Ti3InS6 (R-3)

The starting structure is a calculated one from the Open Quantum Materials Database.

Structure relaxed by r2SCAN in our DFT code. Also run on that structure: the hybrid HSE06 (our DFT code). Relaxed separately: PBEsol (our DFT code) and the machine-learned potential MACE-MPA-0.

Computing times, on virtual CPUs of a shared AMD EPYC server
Method | k-points | One run
r2SCAN (our DFT code) | 7×7×7 | 90 s on 1 CPU
r2SCAN (VASP) | 7×7×7 | not given
PBEsol (our DFT code) | 7×7×7 | 55 s on 1 CPU
TM (VASP) | 7×7×7 | not given
r2SCAN+D3(BJ)-ATM (our DFT code) | 7×7×7 | 51 s on 1 CPU
HSE06 (our DFT code) | 7×7×7 | 50 s on 12 CPUs
MACE-MPA-0 | n/a | under 1 s on 1 CPU
PBEsol+DMFT (w2dynamics) | 8×8×8 | not given
One run is the wall time to compute the 10-atom cell from scratch, at fixed geometry with those k-points, plus any analysis of its bands, orbitals and charges, which differs between methods. DMFT's k-points and times are for primitive cells, which can have fewer atoms, and one run covers its bands and all the iterations of its loop.

The formation energy's elemental references include the S8 molecule. HSE06 tends to make a metal's bands too wide and its moments too large, so a GGA is often nearer to measurement. The density of states is a broadened average over interpolated bands, and can be 20% or more from the value at the Fermi level itself.

The crystal is trigonal (R-3). Its primitive cell in fractional coordinates:
a, b, c = 5.932, 5.932, 8.365 Å; α, β, γ = 110.77°, 90°, 60°
S 0.894 0.878 0.3133
S 0.106 0.122 0.6867
S 0.2279 0.2074 0.3133
S 0.7721 0.7926 0.6867
S 0.5647 0.5413 0.3133
S 0.4353 0.4587 0.6867
Ti 0.5 0 0.5
Ti 0.831 0.3379 0.5069
Ti 0.169 0.6621 0.4931
In 0 0 0

Property | Method and value
Formation energy (eV/atom) | r2SCAN gives −1.413, PBEsol gives −1.275, MACE-MPA-0 gives −1.220
Volume per atom (Å³) | r2SCAN gives 23.25, PBEsol gives 21.34, MACE-MPA-0 gives 23.04
Bulk modulus (GPa) | PBEsol gives 26, MACE-MPA-0 gives 21
Density of states at E_F (states/eV per atom) | r2SCAN gives 0.42, HSE06 gives 0.33, PBEsol gives 0.40
Shear modulus (GPa) | PBEsol gives 23, MACE-MPA-0 gives 20
Debye temperature from elasticity (K) | PBEsol gives 300, MACE-MPA-0 gives 281

It has no band gap in r2SCAN, and the states at the Fermi level are mainly Ti d. It has none in HSE06 either. Dynamical mean-field theory (PBEsol+DMFT in w2dynamics; U = 3.7 eV and J = 0.57 eV on Ti d; a static U of 3 eV on S p) describes the paramagnet at 600 K. Such results depend on U and J, and some true Mott insulators stay metals. The paramagnet is a Fermi liquid. It has a mass enhancement of 1.2 and no large unscreened d moment.

At 0 K, PBEsol finds no imaginary vibration at the zone centre.